Crystal record: TiSiO4 (P63mc)

This crystal was modelled from GeSiO4 (P63mc; itself made from SiO2 by substitution) by replacing Ge by Ti.

We optimised the atoms and lattice with plane-wave PBE in VASP, keeping the symmetry. We then ran the hybrid HSE03 (VASP) on the result. For comparison we relaxed it with the machine-learned potential MACE-MPA-0.

Computing times, on virtual CPUs of a shared server
Method | k-points | One run
PBE (VASP) | 5×5×3 | 3.6 min on 1 CPU
HSE03 (VASP) | 3×3×2 | 6.7 min on 6 CPUs
MACE-MPA-0 | n/a | under 1 s on 1 CPU
One run is the wall time to compute the 12-atom cell from scratch, at fixed geometry with those k-points, plus any analysis of its bands, orbitals and charges, which differs between methods.

Hexagonal, P63mc (No. 186), with a = 5.624 Å, c = 9.171 Å
O 6c (0.0173, 0.5086, 0.497), 2b (1/3, 2/3, 0.260)
Si 2b (1/3, 2/3, 0.438)
Ti 2b (1/3, 2/3, 0.062)

Ti has 4 O at 1.81 Å; Si has 4 O at 1.63 Å.

At 0 K, local-orbital PBE in the program CP2K finds it unstable, with imaginary vibration at the zone centre (down to 39i cm⁻¹).

Band gap (eV): PBE gives 3.99, HSE03 gives 5.37
Formation energy (eV/atom): PBE gives −2.926, MACE-MPA-0 gives −3.044
Volume per atom (Å³): PBE gives 20.94, MACE-MPA-0 gives 20.84
Harmonic-mean electron mass (m_e): PBE gives 2.946
Highest TO phonon at Γ (cm⁻¹): MACE-MPA-0 gives 1063

In PBE the gap is nearly direct; the valence edge is mainly O p; the conduction edge is mainly Ti d.